YPdAl2 (Cmcm)

The starting structure is a calculated one from the Alexandria database (agm002133775).

How was it computed?
Structure relaxed by r2SCAN in our DFT code. Relaxed separately: PBEsol (our DFT code) and the machine-learned potential SevenNet-l3i5.

Computing times, on virtual CPUs of a shared AMD EPYC server
Method | k-points | One run
r2SCAN (our DFT code) | 10×10×6 | 85 s on 1 CPU
PBEsol (our DFT code) | 10×10×6 | 46 s on 1 CPU
SCAN+rVV10 (VASP) | 10×10×6 | not given
r2SCAN+SOC (our DFT code) | 10×10×6 | 88 s on 2 CPUs
HSE06 (our DFT code) | 8×8×5 | 53 s on 6 CPUs
SevenNet-l3i5 | n/a | under 1 s on 1 CPU
One run is the wall time to compute the 8-atom cell from scratch, at fixed geometry with those k-points, plus any analysis of its bands, orbitals and charges, which differs between methods.

The resistivity is only the part that phonons cause in a perfect, ordered crystal, by the Boltzmann equation with harmonic phonons and no thermal expansion. In tests, half of 74 compounds measured 1.1 to 2 times r2SCAN's value, or 1.2 to 2.1 times PBEsol's, in part from their defects. A quarter measured more, carbides often several times as much, and a few about a third less than was computed. The mean over directions is the inverse of the mean conductivity, and is near a polycrystal's value.

Where are the atoms?
The crystal is orthorhombic (Cmcm). Its primitive cell in extended XYZ format, in Å:
8
Lattice="2.1347 -5.1554 0 2.1347 5.1554 0 0 0 6.9119" pbc="T T T"
Al 2.135 -1.508 0.372
Al 2.135 1.508 6.54
Al 2.135 1.508 3.828
Al 2.135 -1.508 3.084
Y 2.135 -4.44 1.728
Y 2.135 4.44 5.184
Pd 2.135 2.981 1.728
Pd 2.135 -2.981 5.184

What does the calculation predict?
Property | Method and value
Formation energy (eV/atom) | r2SCAN gives −0.853, PBEsol gives −0.821, SevenNet-l3i5 gives −0.817
Volume per atom (Å³) | r2SCAN gives 19.02, PBEsol gives 18.58, SevenNet-l3i5 gives 19.16
Resistivity from phonons at 300 K (mean over directions), in μΩ cm | r2SCAN gives 27.5, PBEsol gives 29.7
Bulk modulus (GPa) | PBEsol gives 100, SevenNet-l3i5 gives 96

It has no band gap in r2SCAN. It has none in HSE06 either.

What is known of its stability?
At 0 K, r2SCAN finds no imaginary vibration in a supercell of 144 atoms.